Crystal record: Ba4La2Co6O13 (Fmmm)

The starting structure is that of Ba4La2Cu6O13 (Fmmm), with Cu replaced by Co.

Method
VASP relaxed the atoms and the lattice in PBE+U, with PBE PAW potentials (O, Co, Ba_sv_GW, La), a 520 eV cutoff, Gaussian smearing of 0.05 eV, U = 3.32 eV on Co d and 4×4×4 k-points along the computed cell's own vectors. r2SCAN was run once at that geometry, with no U, from the same starting spins. The spins are collinear and spin–orbit coupling is left out, so no moment has an orbital part. An atom's moment is the part within a sphere round it, so the atoms' moments needn't add up to the cell's. In a test, such moments on V to Ni lay typically 0.2 to 0.4 μB from measured ordered moments. In a test, a search of spin orders like the one below ended with antiparallel spins for three in four known antiferromagnets, and with parallel ones for seven in eight ferromagnets.

Computing times, on virtual CPUs of a shared Intel Xeon server
Method | k-points | Work | Runs | Total CPU time
PBE+U (VASP) | 4×4×4 | 1 cell of 25 atoms, relaxed | 7 | 26 h
r2SCAN (VASP) | 4×4×4 | 1 cell of 25 atoms, fixed geometry | 1 | 12 h
A total includes any relaxation, mostly from another method's geometry, and further runs for band edges, spin states, other properties or references, whose cells and meshes can differ.

The PBE+U formation energy is against the pure elements, each relaxed by the same method but with no U on Co. It includes the fitted corrections of Wang et al. (2021) that the Materials Project uses: −0.687 eV for each O and −1.638 eV for each Co. In a test on known compounds, such values lay typically 0.05 eV per atom from measured enthalpies, and over 0.18 in one case of ten. It doesn't show whether the crystal is stable against other compounds.

Structure
The crystal is orthorhombic (Fmmm). Its 25-atom cell in extended XYZ format, in Å:
25
Lattice="3.9855 4.1193 0 -3.9855 4.1193 0 3.9855 0 11.563" pbc="T T T"
O 3.985 4.119 7.423
O 0 4.119 7.279
O 1.993 2.06 7.329
O 1.993 6.179 7.329
O 3.985 4.119 4.284
O 0 4.119 4.14
O 1.993 2.06 4.234
O 1.993 6.179 4.234
O 3.985 6.475 9.817
O 3.985 1.763 9.817
O 0 1.763 1.746
O 0 6.475 1.746
O 0 4.119 0
Co 3.985 6.173 7.649
Co 3.985 2.066 7.649
Co 0 2.066 3.914
Co 0 6.173 3.914
Co 0 2.22 0
Co 0 6.019 0
Ba 5.976 4.119 9.394
Ba 1.995 4.119 9.394
Ba -1.99 4.119 2.169
Ba 1.99 4.119 2.169
La 1.993 0 5.782
La 1.993 4.119 5.782

Spin moments in μB, in the same order of atoms:
PBE+U: 0.00 0.00 0.00 0.00 0.00 0.00 0.00 0.00 −0.10 0.10 0.10 −0.10 0.00 2.59 −2.59 −2.59 2.59 2.46 −2.46 0.00 0.00 0.00 0.00 0.00 0.00
r2SCAN: 0.00 0.00 0.00 0.00 0.00 0.00 0.00 0.00 −0.14 0.14 0.14 −0.14 0.00 2.50 −2.50 −2.50 2.50 2.38 −2.38 0.00 0.00 0.00 0.00 0.00 0.00

Results
Property | Method and value
Net spin moment of the 25-atom cell | PBE+U gives 0.00 μB, r2SCAN gives 0.00 μB
Formation energy | PBE+U gives −2.346 eV/atom
Volume | PBE+U gives 15.19 Å³ per atom

In PBE+U the state given has antiparallel spins that cancel, and a gap at the computed k-points. Its spins started with sizes of 4 μB on Co. The crystal was first relaxed from a start with parallel spins, and two other patterns of signs were then tried at that geometry. The lower lay 85 meV per atom of Co below the first state, so it was relaxed in its turn and is the one given. The first had parallel spins, with a net moment of 18.00 μB for this cell. An order that wasn't tried may lie lower. The relaxation kept the symmetry of the atoms and their starting spins. Any distortions of under 0.02 Å were then averaged out.